Relaxed structures: IrPt

Films of IrPt with (10-10) faces were cut to different thicknesses. Each has the bulk's composition, and bare surfaces. Indices refer to the conventional cell of the ordered crystal (R-3m). On the cubic axes of the simpler crystal in which Ir and Pt aren't told apart, (10-10) is of the type {211}. The in-plane lattice was held at the bulk's, and all atoms relaxed.

IrPt (R-3m), relaxed in LDA (VASP):
{"group": "R-3m", "cell": {"a": 2.741, "c": 13.279}, "sites": [["Ir", "3a", 0, 0, 0], ["Pt", "3b", 0, 0, 0.5]]}

The (10-10) surface of IrPt (R-3m), 4.0 Å film, relaxed in LDA (VASP):
10
Lattice="2.7413 0 0 0 13.2791 0 0 0 16.1622" pbc="T T F"
Pt 0 0.212 5.917
Pt 1.371 10.999 6.696
Ir 1.371 2.361 6.937
Ir 0 9.012 7.994
Ir 1.371 0 8.081
Pt 1.371 6.64 8.081
Ir 0 4.267 8.168
Ir 1.371 10.918 9.225
Pt 1.371 2.28 9.466
Pt 0 13.067 10.246

The (10-10) surface of IrPt (R-3m), 4.7 Å film, relaxed in LDA (VASP):
12
Lattice="2.7413 0 0 0 13.2791 0 0 0 16.9528" pbc="T T F"
Pt 1.371 6.295 6.936
Pt 1.371 10.517 6.923
Pt 0 1.583 7.239
Ir 1.371 3.765 7.165
Ir 0 8.404 7.471
Ir 1.371 12.742 7.967
Ir 0 4.963 8.986
Ir 1.371 9.302 9.481
Pt 1.371 2.844 9.714
Ir 0 0.661 9.788
Pt 0 7.189 10.03
Pt 0 11.41 10.017

The (10-10) surface of IrPt (R-3m), 5.5 Å film, relaxed in LDA (VASP):
14
Lattice="2.7413 0 0 0 13.2791 0 0 0 17.7434" pbc="T T F"
Pt 1.371 10.953 6.605
Ir 1.371 4.254 6.691
Pt 0 2.146 7.375
Ir 0 8.808 7.436
Pt 1.371 6.615 7.744
Ir 1.371 0.022 8.029
Ir 0 4.426 8.872
Pt 0 11.066 8.872
Ir 1.371 8.831 9.715
Pt 1.371 2.237 9.999
Ir 0 0.045 10.307
Pt 0 6.707 10.368
Ir 1.371 4.599 11.052
Pt 1.371 11.178 11.139

The (10-10) surface of IrPt (R-3m), 6.3 Å film, relaxed in LDA (VASP):
16
Lattice="2.7413 0 0 0 13.2791 0 0 0 18.5339" pbc="T T F"
Pt 1.371 10.973 6.721
Pt 0 1.85 7.018
Ir 1.371 4.058 6.962
Ir 0 8.787 7.258
Pt 1.371 6.588 7.686
Ir 1.371 13.14 8.14
Ir 0 4.664 9.046
Pt 0 10.99 9.101
Pt 1.371 2.289 9.433
Ir 1.371 8.615 9.488
Ir 0 0.139 10.394
Pt 0 6.691 10.848
Ir 1.371 4.492 11.276
Pt 1.371 11.43 11.516
Ir 0 9.221 11.572
Pt 0 2.307 11.813
